Relaxed structures: RuCoNi2

The amount of Cu in RuCoNi2 was varied, by putting it in place of one Ru atom in cells of 36 and 16 atoms. In each cell the atoms and the lattice relaxed.

Cu substituting for Ru in RuCoNi2 (P-6m2), 11.1% Cu, spin-polarized, relaxed in PBEsol:
{"group": "P-6m2", "cell": {"a": 7.612, "c": 8.077}, "sites": [["Co", "1a", 0, 0, 0], ["Co", "1c", "1/3", "2/3", 0], ["Co", "1e", "2/3", "1/3", 0], ["Co", "6l", 0.3327, 0.0001, 0], ["Cu", "1b", 0, 0, 0.5], ["Ni", "6n", 0.1104, 0.2208, 0.2424], ["Ni", "6n", 0.1116, 0.5558, 0.2419], ["Ni", "6n", 0.4441, 0.222, 0.2425], ["Ru", "1d", "1/3", "2/3", 0.5], ["Ru", "1f", "2/3", "1/3", 0.5], ["Ru", "6m", 0.3335, 0.0003, 0.5]]}

Cu substituting for Ru in RuCoNi2 (P-6m2), 11.1% Cu, spin-polarized, relaxed in r2SCAN:
{"group": "P-6m2", "cell": {"a": 7.632, "c": 8.175}, "sites": [["Co", "1a", 0, 0, 0], ["Co", "1c", "1/3", "2/3", 0], ["Co", "1e", "2/3", "1/3", 0], ["Co", "6l", 0.0004, 0.3329, 0], ["Cu", "1b", 0, 0, 0.5], ["Ni", "6n", 0.1101, 0.2203, 0.2425], ["Ni", "6n", 0.1115, 0.5557, 0.2417], ["Ni", "6n", 0.4431, 0.2215, 0.2423], ["Ru", "1d", "1/3", "2/3", 0.5], ["Ru", "1f", "2/3", "1/3", 0.5], ["Ru", "6m", 0.3329, 0.0003, 0.5]]}

Cu substituting for Ru in RuCoNi2 (P-6m2), 25% Cu, spin-polarized, relaxed in PBEsol:
{"group": "P-6m2", "cell": {"a": 5.04, "c": 8.115}, "sites": [["Co", "1a", 0, 0, 0], ["Co", "3j", 0.5005, 0.0009, 0], ["Cu", "1b", 0, 0, 0.5], ["Ni", "2i", "2/3", "1/3", 0.2433], ["Ni", "6n", 0.1663, 0.3326, 0.2409], ["Ru", "3k", 0.5001, 0.0002, 0.5]]}

Cu substituting for Ru in RuCoNi2 (P-6m2), 25% Cu, spin-polarized, relaxed in r2SCAN (doubtful):
{"group": "P-6m2", "cell": {"a": 5.059, "c": 8.212}, "sites": [["Co", "1a", 0, 0, 0], ["Co", "3j", 0.0001, 0.5, 0], ["Cu", "1b", 0, 0, 0.5], ["Ni", "2i", "2/3", "1/3", 0.2434], ["Ni", "6n", 0.166, 0.332, 0.2409], ["Ru", "3k", 0.5001, 0.0001, 0.5]]}
